Relaxed structures: Cd8Se5Te3

One point defect at a time was put into Cd8Se5Te3: Se vacancy (site 4 of 5); Se vacancy (site 5 of 5); Cd vacancy (site 2 of 8). The perfect cell has 48 atoms. Its lattice was held, and the atoms relaxed.

A neutral Se vacancy (site 4 of 5) in Cd8Se5Te3 (P3m1), 48-atom cell, relaxed in r2SCAN:
{"group": "P31m", "cell": {"a": 7.71, "c": 29.072}, "sites": [["Cd", "1a", 0, 0, 0.2516], ["Cd", "1a", 0, 0, 0.5362], ["Cd", "1a", 0, 0, 0.7424], ["Cd", "1a", 0, 0, 0.9957], ["Cd", "2b", "1/3", "2/3", 0.2572], ["Cd", "2b", "1/3", "2/3", 0.5034], ["Cd", "2b", "1/3", "2/3", 0.7343], ["Cd", "2b", "1/3", "2/3", 0.9961], ["Cd", "3c", 0, 0.309, 0.6152], ["Cd", "3c", 0, 0.3237, 0.3925], ["Cd", "3c", 0, 0.3339, 0.1178], ["Cd", "3c", 0, 0.339, 0.8746], ["Se", "1a", 0, 0, 0.0883], ["Se", "2b", "1/3", "2/3", 0.0883], ["Se", "2b", "1/3", "2/3", 0.5959], ["Se", "3c", 0, 0.316, 0.4845], ["Se", "3c", 0, 0.3245, 0.7078], ["Se", "3c", 0, 0.3343, 0.9666], ["Te", "1a", 0, 0, 0.3495], ["Te", "1a", 0, 0, 0.8393], ["Te", "2b", "1/3", "2/3", 0.3555], ["Te", "2b", "1/3", "2/3", 0.8339], ["Te", "3c", 0, 0.3376, 0.2164]]}

A neutral Se vacancy (site 4 of 5) in Cd8Se5Te3 (P3m1), 48-atom cell, relaxed in PBEsol:
{"group": "P31m", "cell": {"a": 7.639, "c": 28.803}, "sites": [["Cd", "1a", 0, 0, 0.2515], ["Cd", "1a", 0, 0, 0.5364], ["Cd", "1a", 0, 0, 0.7423], ["Cd", "1a", 0, 0, 0.9955], ["Cd", "2b", "1/3", "2/3", 0.2578], ["Cd", "2b", "1/3", "2/3", 0.504], ["Cd", "2b", "1/3", "2/3", 0.7337], ["Cd", "2b", "1/3", "2/3", 0.996], ["Cd", "3c", 0, 0.3048, 0.6145], ["Cd", "3c", 0, 0.323, 0.3928], ["Cd", "3c", 0, 0.3339, 0.1181], ["Cd", "3c", 0, 0.3395, 0.8742], ["Se", "1a", 0, 0, 0.0885], ["Se", "2b", "1/3", "2/3", 0.0884], ["Se", "2b", "1/3", "2/3", 0.5962], ["Se", "3c", 0, 0.315, 0.4849], ["Se", "3c", 0, 0.3239, 0.7073], ["Se", "3c", 0, 0.3344, 0.9664], ["Te", "1a", 0, 0, 0.3493], ["Te", "1a", 0, 0, 0.8393], ["Te", "2b", "1/3", "2/3", 0.356], ["Te", "2b", "1/3", "2/3", 0.8333], ["Te", "3c", 0, 0.3383, 0.2168]]}

A neutral Se vacancy (site 5 of 5) in Cd8Se5Te3 (P3m1), 48-atom cell, relaxed in r2SCAN:
{"group": "P31m", "cell": {"a": 7.71, "c": 29.072}, "sites": [["Cd", "1a", 0, 0, 0.1149], ["Cd", "1a", 0, 0, 0.3845], ["Cd", "1a", 0, 0, 0.6258], ["Cd", "1a", 0, 0, 0.9133], ["Cd", "2b", "1/3", "2/3", 0.1074], ["Cd", "2b", "1/3", "2/3", 0.3851], ["Cd", "2b", "1/3", "2/3", 0.6295], ["Cd", "2b", "1/3", "2/3", 0.8743], ["Cd", "3c", 0, 0.6613, 0.2477], ["Cd", "3c", 0, 0.6662, 0.5065], ["Cd", "3c", 0, 0.6733, 0.7503], ["Cd", "3c", 0, 0.6874, 0.9879], ["Se", "1a", 0, 0, 0.4769], ["Se", "1a", 0, 0, 0.7177], ["Se", "2b", "1/3", "2/3", 0.4771], ["Se", "2b", "1/3", "2/3", 0.7222], ["Se", "2b", "1/3", "2/3", 0.9672], ["Se", "3c", 0, 0.6645, 0.5989], ["Se", "3c", 0, 0.6749, 0.0806], ["Te", "1a", 0, 0, 0.2121], ["Te", "2b", "1/3", "2/3", 0.207], ["Te", "3c", 0, 0.6657, 0.3459], ["Te", "3c", 0, 0.6964, 0.8491]]}

A neutral Se vacancy (site 5 of 5) in Cd8Se5Te3 (P3m1), 48-atom cell, relaxed in PBEsol:
{"group": "P31m", "cell": {"a": 7.639, "c": 28.803}, "sites": [["Cd", "1a", 0, 0, 0.1148], ["Cd", "1a", 0, 0, 0.3841], ["Cd", "1a", 0, 0, 0.6258], ["Cd", "1a", 0, 0, 0.9145], ["Cd", "2b", "1/3", "2/3", 0.1068], ["Cd", "2b", "1/3", "2/3", 0.3848], ["Cd", "2b", "1/3", "2/3", 0.6299], ["Cd", "2b", "1/3", "2/3", 0.8746], ["Cd", "3c", 0, 0.6609, 0.2474], ["Cd", "3c", 0, 0.6662, 0.5064], ["Cd", "3c", 0, 0.674, 0.751], ["Cd", "3c", 0, 0.6905, 0.9872], ["Se", "1a", 0, 0, 0.4767], ["Se", "1a", 0, 0, 0.7179], ["Se", "2b", "1/3", "2/3", 0.4769], ["Se", "2b", "1/3", "2/3", 0.723], ["Se", "2b", "1/3", "2/3", 0.9672], ["Se", "3c", 0, 0.6642, 0.5991], ["Se", "3c", 0, 0.6753, 0.0801], ["Te", "1a", 0, 0, 0.2121], ["Te", "2b", "1/3", "2/3", 0.2065], ["Te", "3c", 0, 0.6655, 0.3456], ["Te", "3c", 0, 0.6988, 0.8498]]}

A neutral Cd vacancy (site 2 of 8) in Cd8Se5Te3 (P3m1), 48-atom cell, spin-polarized, relaxed in r2SCAN:
{"group": "P31m", "cell": {"a": 7.71, "c": 29.072}, "sites": [["Cd", "1a", 0, 0, 0.5034], ["Cd", "1a", 0, 0, 0.743], ["Cd", "1a", 0, 0, 0.9985], ["Cd", "2b", "1/3", "2/3", 0.0006], ["Cd", "2b", "1/3", "2/3", 0.2458], ["Cd", "2b", "1/3", "2/3", 0.5029], ["Cd", "2b", "1/3", "2/3", 0.7427], ["Cd", "3c", 0, 0.3194, 0.3836], ["Cd", "3c", 0, 0.3308, 0.121], ["Cd", "3c", 0, 0.3335, 0.6228], ["Cd", "3c", 0, 0.3342, 0.88], ["Se", "1a", 0, 0, 0.0893], ["Se", "1a", 0, 0, 0.5955], ["Se", "2b", "1/3", "2/3", 0.0921], ["Se", "2b", "1/3", "2/3", 0.5951], ["Se", "3c", 0, 0.3329, 0.4754], ["Se", "3c", 0, 0.3332, 0.715], ["Se", "3c", 0, 0.3348, 0.971], ["Te", "1a", 0, 0, 0.3392], ["Te", "1a", 0, 0, 0.8415], ["Te", "2b", "1/3", "2/3", 0.3464], ["Te", "2b", "1/3", "2/3", 0.841], ["Te", "3c", 0, 0.2938, 0.218]]}

A neutral Cd vacancy (site 2 of 8) in Cd8Se5Te3 (P3m1), 48-atom cell, spin-polarized, relaxed in PBEsol:
{"group": "P31m", "cell": {"a": 7.639, "c": 28.803}, "sites": [["Cd", "1a", 0, 0, 0.503], ["Cd", "1a", 0, 0, 0.7433], ["Cd", "1a", 0, 0, 0.9988], ["Cd", "2b", "1/3", "2/3", 0.0016], ["Cd", "2b", "1/3", "2/3", 0.2454], ["Cd", "2b", "1/3", "2/3", 0.5019], ["Cd", "2b", "1/3", "2/3", 0.7429], ["Cd", "3c", 0, 0.3174, 0.3824], ["Cd", "3c", 0, 0.3298, 0.1222], ["Cd", "3c", 0, 0.3339, 0.6225], ["Cd", "3c", 0, 0.3343, 0.8805], ["Se", "1a", 0, 0, 0.0898], ["Se", "1a", 0, 0, 0.5952], ["Se", "2b", "1/3", "2/3", 0.0933], ["Se", "2b", "1/3", "2/3", 0.5944], ["Se", "3c", 0, 0.3323, 0.4743], ["Se", "3c", 0, 0.3332, 0.7149], ["Se", "3c", 0, 0.3351, 0.9715], ["Te", "1a", 0, 0, 0.3362], ["Te", "1a", 0, 0, 0.8418], ["Te", "2b", "1/3", "2/3", 0.3456], ["Te", "2b", "1/3", "2/3", 0.8413], ["Te", "3c", 0, 0.2866, 0.2192]]}
